Trigonal RbCrSe2 from first principles

RbCrSe2 was derived from CsCrSe2 (R-3m) by replacing Cs by Rb.

How was it computed?
The geometry is from PBEsol (VASP, 500 eV cutoff) under symmetry constraints. Single-point runs followed with the hybrid HSE06 (VASP). Values from the machine-learned potential PET-OMat-S follow a separate relaxation.

Computing times, on virtual CPUs of a shared Intel Xeon server
Method | k-points | One run
PBEsol (VASP) | 8×8×8 | not given
OFR2 (VASP) | 8×8×8 | not given
r2SCAN (GPAW) | 8×8×8 | 4.9 min on 8 CPUs
HSE06 (VASP) | 5×5×5 | not given
DD-PBE0 (VASP) | 5×5×5 | not given
PET-OMat-S | n/a | under 1 s on 1 CPU
PBEsol+DMFT (w2dynamics) | 10×10×10 | not given
One run is the wall time to compute the 4-atom cell from scratch, at fixed geometry with those k-points, plus any analysis of its bands, orbitals and charges, which differs between methods. One run of DD-PBE0 (VASP) leaves out the run for its permittivity. DMFT's k-points and times are for primitive cells, which can have fewer atoms, and one run covers its bands and all the iterations of its loop.

Bulk RbCrSe2 was computed with parallel spins. At its relaxed geometry under PBEsol, the lower of two antiparallel starts ends within 15 meV per magnetic atom, so the true order is left open. A review of the runs doubts the band gap from DD-PBE0 (VASP), as the step to a band edge, which was taken from another method's bands, may not hold here.

Where are the atoms?
data_RbCrSe2
_symmetry_space_group_name_H-M 'R-3m'
_symmetry_Int_Tables_number 166
_cell_length_a 3.822
_cell_length_b 3.822
_cell_length_c 22.646
_cell_angle_alpha 90
_cell_angle_beta 90
_cell_angle_gamma 120
loop_
_atom_site_label
_atom_site_fract_x
_atom_site_fract_y
_atom_site_fract_z
Cr1 0 0 0.5
Se1 0 0 0.2234
Rb1 0 0 0

What does the calculation predict?
Property | PBEsol | HSE06 | PET-OMat-S
Band gap (eV) | 0.85 | 1.77 | n/a
Formation energy (eV/atom) | −0.763 | n/a | −0.791
Spin moment per atom (μB) | 0.75 | 0.75 | n/a
Volume per atom (Å³) | 23.87 | n/a | 25.30

In PBEsol the valence edge is mainly Cr d and Se p; the conduction edge is mainly Cr d. r2SCAN in the program GPAW disagrees on the formation energy, giving −1.096 eV/atom. Dynamical mean-field theory (PBEsol+DMFT in w2dynamics; U = 4.5 eV and J = 0.7 eV on Cr d; a static U of 3 eV on Se p) describes the paramagnet at 600 K. Such results depend on U and J, and a gap is typically 0.6 eV off. The paramagnet is an insulator, whose states are 57% Cr d just below the gap and 56% just above. It has a gap of about 1.4 eV and unscreened d moments of up to 3.2 μB.

What is known of its stability?
At 0 K, PBEsol finds no imaginary vibration at the zone centre.